Relaxed structures: Sn2Ge3Si3

In Sn2Ge3Si3, one Si atom in 12 (site 4 of 6) was replaced by Al or Ga. All runs used one cell of 32 atoms, in which the atoms and the lattice relaxed.

Al substituting for Si (site 4 of 6) in Sn2Ge3Si3 (P1), 1 in 12, relaxed in PBEsol:
32
Lattice="-0.0058 8.2002 -0.0007 0.6793 4.0974 -7.0939 -13.4578 -2.0359 -0.0112" pbc="T T T"
Ge -10.29 6.166 -6.973
Ge -10.295 10.252 -6.98
Si -2.714 6.117 -6.202
Si -2.719 10.286 -6.205
Si -0.371 6.154 -5.865
Si -0.383 10.24 -5.869
Si -6.055 4.101 -5.545
Si -6.054 8.211 -5.487
Ge -3.672 4.098 -5.175
Ge -3.646 8.203 -5.162
Sn -9.753 2.062 -4.432
Sn -9.713 6.159 -4.44
Sn -6.985 2.069 -4.298
Sn -6.955 6.14 -4.298
Ge 0.235 2.055 -3.532
Ge 0.24 6.146 -3.525
Ge -10.765 4.126 -3.216
Ge -10.781 8.192 -3.232
Al -3.243 4.104 -2.694
Si -3.198 8.203 -2.661
Ge -0.78 4.099 -2.584
Ge -0.787 8.199 -2.563
Sn -6.398 2.037 -1.608
Sn -6.401 6.18 -1.603
Si -3.82 2.015 -1.47
Si -3.824 6.19 -1.471
Ge -10.018 0.014 -0.882
Ge -9.968 4.112 -0.872
Si -7.61 0.007 -0.612
Si -7.534 4.106 -0.59
Sn -0.13 -0.002 -0.018
Sn -0.126 4.104 -0.047

Ga substituting for Si (site 4 of 6) in Sn2Ge3Si3 (P1), 1 in 12, relaxed in PBEsol:
32
Lattice="-0.0058 8.1885 -0.0008 0.6794 4.0917 -7.0842 -13.4584 -2.0331 -0.0112" pbc="T T T"
Ge -10.287 6.157 -6.964
Ge -10.295 10.238 -6.971
Si -2.712 6.114 -6.203
Si -2.717 10.266 -6.205
Si -0.372 6.146 -5.858
Si -0.383 10.225 -5.86
Si -6.05 4.096 -5.525
Si -6.055 8.198 -5.479
Ge -3.662 4.093 -5.156
Ge -3.647 8.191 -5.16
Sn -9.753 2.058 -4.426
Sn -9.719 6.151 -4.431
Sn -6.986 2.064 -4.29
Sn -6.961 6.133 -4.288
Ge 0.23 2.055 -3.524
Ge 0.234 6.134 -3.519
Ge -10.772 4.117 -3.211
Ge -10.785 8.184 -3.223
Ga -3.239 4.098 -2.691
Si -3.198 8.192 -2.664
Ge -0.796 4.093 -2.573
Ge -0.789 8.188 -2.561
Sn -6.398 2.036 -1.604
Sn -6.4 6.169 -1.599
Si -3.819 2.033 -1.487
Si -3.823 6.161 -1.488
Ge -10.01 0.014 -0.878
Ge -9.969 4.106 -0.872
Si -7.6 0.007 -0.602
Si -7.537 4.1 -0.589
Sn -0.128 -0.002 -0.019
Sn -0.121 4.098 -0.044
